Relaxed structures: Zr2MoRu3Si3

Biaxial strain was applied to Zr2MoRu3Si3 in the (001) plane. Positive strain is tensile. Indices refer to the conventional cell of the ordered crystal (Amm2). The atoms and the rest of the lattice relaxed, so that the only stress is the imposed one.

Zr2MoRu3Si3 (Amm2), -0.75% biaxial strain in the (001) plane, relaxed in r2SCAN (VASP):
{"group": "Amm2", "cell": {"a": 3.693, "b": 10.898, "c": 6.741}, "sites": [["Mo", "2b", 0.5, 0, 0.4188], ["Ru", "2a", 0, 0, 0.7649], ["Ru", "4d", 0, 0.1274, 0.1207], ["Si", "2b", 0.5, 0, 0.0361], ["Si", "4d", 0, 0.1575, 0.4878], ["Zr", "4e", 0.5, 0.2014, 0.7816]]}

Zr2MoRu3Si3 (Amm2), -0.75% biaxial strain in the (001) plane, relaxed in PBEsol (GPAW):
{"group": "Amm2", "cell": {"a": 3.673, "b": 10.861, "c": 6.692}, "sites": [["Mo", "2b", 0.5, 0, 0.4188], ["Ru", "2a", 0, 0, 0.7645], ["Ru", "4d", 0, 0.1272, 0.1207], ["Si", "2b", 0.5, 0, 0.0331], ["Si", "4d", 0, 0.1579, 0.4887], ["Zr", "4e", 0.5, 0.202, 0.7824]]}

Zr2MoRu3Si3 (Amm2), +0.75% biaxial strain in the (001) plane, relaxed in r2SCAN (VASP):
{"group": "Amm2", "cell": {"a": 3.749, "b": 11.062, "c": 6.654}, "sites": [["Mo", "2b", 0.5, 0, 0.4208], ["Ru", "2a", 0, 0, 0.7628], ["Ru", "4d", 0, 0.1263, 0.1201], ["Si", "2b", 0.5, 0, 0.035], ["Si", "4d", 0, 0.1577, 0.4881], ["Zr", "4e", 0.5, 0.2024, 0.7825]]}

Zr2MoRu3Si3 (Amm2), +0.75% biaxial strain in the (001) plane, relaxed in PBEsol (GPAW):
{"group": "Amm2", "cell": {"a": 3.729, "b": 11.026, "c": 6.605}, "sites": [["Mo", "2b", 0.5, 0, 0.4211], ["Ru", "2a", 0, 0, 0.7623], ["Ru", "4d", 0, 0.126, 0.1199], ["Si", "2b", 0.5, 0, 0.0321], ["Si", "4d", 0, 0.1582, 0.489], ["Zr", "4e", 0.5, 0.2029, 0.7833]]}

Zr2MoRu3Si3 (Amm2), +1.5% biaxial strain in the (001) plane, relaxed in r2SCAN (VASP):
{"group": "Amm2", "cell": {"a": 3.777, "b": 11.145, "c": 6.611}, "sites": [["Mo", "2b", 0.5, 0, 0.4219], ["Ru", "2a", 0, 0, 0.7614], ["Ru", "4d", 0, 0.1257, 0.1198], ["Si", "2b", 0.5, 0, 0.0342], ["Si", "4d", 0, 0.1578, 0.4883], ["Zr", "4e", 0.5, 0.2031, 0.7831]]}

Zr2MoRu3Si3 (Amm2), +1.5% biaxial strain in the (001) plane, relaxed in PBEsol (GPAW):
{"group": "Amm2", "cell": {"a": 3.757, "b": 11.108, "c": 6.561}, "sites": [["Mo", "2b", 0.5, 0, 0.4223], ["Ru", "2a", 0, 0, 0.761], ["Ru", "4d", 0, 0.1254, 0.1195], ["Si", "2b", 0.5, 0, 0.0312], ["Si", "4d", 0, 0.1583, 0.4893], ["Zr", "4e", 0.5, 0.2036, 0.784]]}

Zr2MoRu3Si3 (Amm2), +1.5% biaxial strain in the (001) plane, other dimensions held, relaxed in r2SCAN (VASP):
{"group": "Amm2", "cell": {"a": 3.777, "b": 11.145, "c": 6.697}, "sites": [["Mo", "2b", 0.5, 0, 0.4211], ["Ru", "2a", 0, 0, 0.7628], ["Ru", "4d", 0, 0.126, 0.1198], ["Si", "2b", 0.5, 0, 0.0359], ["Si", "4d", 0, 0.1577, 0.4878], ["Zr", "4e", 0.5, 0.2021, 0.7825]]}

Zr2MoRu3Si3 (Amm2), +1.5% biaxial strain in the (001) plane, other dimensions held, relaxed in PBEsol (GPAW):
{"group": "Amm2", "cell": {"a": 3.757, "b": 11.108, "c": 6.648}, "sites": [["Mo", "2b", 0.5, 0, 0.4213], ["Ru", "2a", 0, 0, 0.7624], ["Ru", "4d", 0, 0.1258, 0.1196], ["Si", "2b", 0.5, 0, 0.0328], ["Si", "4d", 0, 0.1581, 0.4888], ["Zr", "4e", 0.5, 0.2027, 0.7834]]}
